Relaxed structures: LaIrSi3

In LaIrSi3, every Ir atom was replaced by Ru or Rh. Each began in the structure of LaIrSi3, and the atoms and the lattice relaxed within its symmetry.

LaIrSi3 (I4mm), relaxed in PW91 (Quantum ESPRESSO):
{"group": "I4mm", "cell": {"a": 4.305, "c": 9.895}, "sites": [["Ir", "2a", 0, 0, 0.6542], ["La", "2a", 0, 0, 0.9986], ["Si", "2a", 0, 0, 0.4122], ["Si", "4b", 0, 0.5, 0.2622]]}

LaRuSi3 (I4mm), relaxed in PBE (VASP):
{"group": "I4mm", "cell": {"a": 4.269, "c": 10.0}, "sites": [["La", "2a", 0, 0, 0.998], ["Ru", "2a", 0, 0, 0.6543], ["Si", "2a", 0, 0, 0.4167], ["Si", "4b", 0, 0.5, 0.2602]]}

LaRuSi3 (I4mm), relaxed in RPBE (SIESTA):
{"group": "I4mm", "cell": {"a": 4.304, "c": 10.046}, "sites": [["La", "2a", 0, 0, 0.9993], ["Ru", "2a", 0, 0, 0.6539], ["Si", "2a", 0, 0, 0.4148], ["Si", "4b", 0, 0.5, 0.2607]]}

LaRhSi3 (I4mm), relaxed in PBE (VASP):
{"group": "I4mm", "cell": {"a": 4.284, "c": 9.878}, "sites": [["La", "2a", 0, 0, 0.9998], ["Rh", "2a", 0, 0, 0.6541], ["Si", "2a", 0, 0, 0.4112], ["Si", "4b", 0, 0.5, 0.2622]]}

LaRhSi3 (I4mm), relaxed in PW91 (Quantum ESPRESSO):
{"group": "I4mm", "cell": {"a": 4.293, "c": 9.887}, "sites": [["La", "2a", 0, 0, 0.9997], ["Rh", "2a", 0, 0, 0.6544], ["Si", "2a", 0, 0, 0.4115], ["Si", "4b", 0, 0.5, 0.2619]]}

LaRhSi3 (I4mm), relaxed in RPBE (SIESTA):
{"group": "I4mm", "cell": {"a": 4.315, "c": 9.939}, "sites": [["La", "2a", 0, 0, 0.001], ["Rh", "2a", 0, 0, 0.6536], ["Si", "2a", 0, 0, 0.4094], ["Si", "4b", 0, 0.5, 0.2627]]}
